Relaxed structures: Rb2NaLiTe2

In Rb2NaLiTe2, a fraction x of the Na atoms was replaced by Ag. Every composition used one cell of 12 atoms with 2 of these sites, and the atoms and the lattice relaxed.

Rb2NaLiTe2 (P-4m2), relaxed in LDA (Quantum ESPRESSO):
{"group": "P-4m2", "cell": {"a": 4.934, "c": 7.927}, "sites": [["Li", "1b", 0.5, 0.5, 0], ["Na", "1a", 0, 0, 0], ["Rb", "2g", 0, 0.5, 0.6603], ["Te", "2g", 0, 0.5, 0.2054]]}

Rb4NaAgLi2Te4 (I-42m), relaxed in LDA (Quantum ESPRESSO):
{"group": "I-42m", "cell": {"a": 6.875, "c": 15.717}, "sites": [["Ag", "2a", 0, 0, 0], ["Li", "4c", 0, 0.5, 0], ["Na", "2b", 0, 0, 0.5], ["Rb", "8i", 0.2494, 0.2494, 0.1683], ["Te", "8i", 0.2423, 0.2423, 0.8999]]}

Rb4NaAgLi2Te4 (I-42m), relaxed in r2SCAN (GPAW):
{"group": "I-42m", "cell": {"a": 7.113, "c": 16.146}, "sites": [["Ag", "2a", 0, 0, 0], ["Li", "4c", 0, 0.5, 0], ["Na", "2b", 0, 0, 0.5], ["Rb", "8i", 0.2478, 0.2478, 0.1676], ["Te", "8i", 0.2433, 0.2433, 0.9012]]}

Rb4NaAgLi2Te4 (I-42m), relaxed in HSE06 (VASP):
{"group": "I-42m", "cell": {"a": 7.108, "c": 16.217}, "sites": [["Ag", "2a", 0, 0, 0], ["Li", "4c", 0, 0.5, 0], ["Na", "2b", 0, 0, 0.5], ["Rb", "8i", 0.2481, 0.2481, 0.1676], ["Te", "8i", 0.2434, 0.2434, 0.9016]]}

Rb2AgLiTe2 (P-4m2), relaxed in PBEsol (VASP):
{"group": "P-4m2", "cell": {"a": 4.848, "c": 8.01}, "sites": [["Ag", "1a", 0, 0, 0], ["Li", "1b", 0.5, 0.5, 0], ["Rb", "2g", 0, 0.5, 0.666], ["Te", "2g", 0, 0.5, 0.1932]]}

Rb2AgLiTe2 (P-4m2), relaxed in HSE06 (VASP):
{"group": "P-4m2", "cell": {"a": 4.937, "c": 8.107}, "sites": [["Ag", "1a", 0, 0, 0], ["Li", "1b", 0.5, 0.5, 0], ["Rb", "2g", 0, 0.5, 0.6667], ["Te", "2g", 0, 0.5, 0.1929]]}
